Ti4Ru2NiPtBi4 (I-4)

Ti4Ru2NiPtBi4 was derived from Ti2RuNiSb2 (I-42d) by replacing Sb by Bi, then replacing 50% of the Ni by Pt in an ordered pattern.

How was it computed?
VASP relaxed the cell in HSE06, with PBE PAW potentials (Ti_sv, Ni, Ru_pv, Pt, Bi_d), a 450 eV cutoff, Gaussian smearing of 0.02 eV, 25% exact exchange screened at 0.2 1/Å, and energies, forces and stresses corrected to twice the k-points along each axis by r2SCAN's change. A copy was also relaxed with r2SCAN (VASP) and the machine-learned potential MACE-MPA-0.

Computing times, on virtual CPUs of a shared Intel Xeon server
Method | k-points | One run
HSE06 (VASP) | 3×3×3 | 27 min on 16 CPUs
r2SCAN (VASP) | 6×6×6 | 3.8 min on 16 CPUs
revTPSS (VASP) | 6×6×6 | 7.9 min on 6 CPUs
HSE12 (VASP) | 3×3×3 | 14 min on 16 CPUs
MACE-MPA-0 | n/a | under 1 s on 1 CPU
One run is the wall time to compute the 12-atom cell from scratch, at fixed geometry with those k-points, plus any analysis of its bands, orbitals and charges, which differs between methods. Semilocal runs correct the energies, forces and stresses of HSE06 (VASP) for a coarse k-mesh, and a single run's time leaves them out.

The properties listed below are for a state with no moment on Ni. Spin-orbit coupling is left out of the properties listed below, though the crystal holds Bi and Pt. The HSE06 k-mesh is coarse, which can put its gap about 0.05 eV off.

What does the calculation predict?
Property | HSE06 | r2SCAN | MACE-MPA-0
Band gap (eV) | 0.95 | 0.63 | n/a
Formation energy (eV/atom) | −0.522 | −0.430 | −0.315
Volume per atom (Å³) | 19.67 | 20.04 | 20.36
Bulk modulus (GPa) | n/a | n/a | 119
Harmonic-mean electron mass (m_e) | n/a | 1.110 | n/a
Harmonic-mean hole mass (m_e) | n/a | 0.62 | n/a

In HSE06 the gap is indirect; the valence edge is mainly Ti d.

What is known of its stability?
At 0 K, MACE-MPA-0 finds no imaginary vibration at the zone centre.

Where are the atoms?
Tetragonal, I-4 (No. 82), with a = 6.182 Å, c = 12.350 Å
Ti 8g (0.246, 0.238, 0.3727)
Pt 2c (0, 1/2, 1/4)
Ni 2a (0, 0, 0)
Ru 2d (1/2, 0, 1/4), 2b (0, 0, 1/2)
Bi 8g (0.244, 0.238, 0.1188)